Relaxed structures: LiPt2Sn

Films of LiPt2Sn with (10-10) faces were cut to different thicknesses. Each has the bulk's composition, and bare surfaces. Indices refer to the conventional cell of the ordered crystal (P63/mmc). The in-plane lattice was held at the bulk's, and all atoms relaxed.

The (10-10) surface of LiPt2Sn (P63/mmc), 3.9 Å film, relaxed in PBE (VASP):
8
Lattice="4.5067 0 0 0 8.2188 0 0 0 15.6041" pbc="T T F"
Li 0 2.055 6.553
Pt 0 4.893 6.694
Pt 0 7.435 6.694
Sn 2.253 0 7.802
Sn 2.253 4.109 7.802
Pt 0 0.784 8.911
Pt 0 3.326 8.911
Li 0 6.164 9.051

The (10-10) surface of LiPt2Sn (P63/mmc), 7.8 Å film, relaxed in PBE (VASP):
16
Lattice="4.5067 0 0 0 8.2188 0 0 0 19.5104" pbc="T T F"
Li 0 2.055 6.669
Pt 0 4.87 6.69
Pt 0 7.459 6.69
Sn 2.253 0.002 7.756
Sn 2.253 4.108 7.756
Li 0 6.164 9.119
Pt 0 0.696 9.156
Pt 0 3.414 9.156
Li 2.253 2.055 10.392
Pt 2.253 4.805 10.354
Pt 2.253 7.523 10.354
Sn 0 4.111 11.755
Sn 0 8.217 11.755
Pt 2.253 0.76 12.82
Pt 2.253 3.349 12.82
Li 2.253 6.164 12.841

The (10-10) surface of LiPt2Sn (P63/mmc), 11.7 Å film, relaxed in PBE (VASP):
24
Lattice="4.5067 0 0 0 8.2188 0 0 0 23.4166" pbc="T T F"
Li 0 2.055 6.681
Pt 0 4.871 6.678
Pt 0 7.457 6.678
Sn 2.253 4.141 7.751
Sn 2.253 8.187 7.751
Pt 0 0.696 9.123
Pt 0 3.413 9.123
Li 0 6.164 9.117
Li 2.253 2.055 10.371
Pt 2.253 4.795 10.39
Pt 2.253 7.533 10.39
Sn 0 0 11.708
Sn 0 4.109 11.708
Pt 2.253 0.685 13.027
Pt 2.253 3.424 13.027
Li 2.253 6.164 13.045
Li 0 2.055 14.3
Pt 0 4.805 14.293
Pt 0 7.523 14.293
Sn 2.253 0.031 15.665
Sn 2.253 4.078 15.665
Pt 0 0.762 16.739
Pt 0 3.348 16.739
Li 0 6.164 16.735
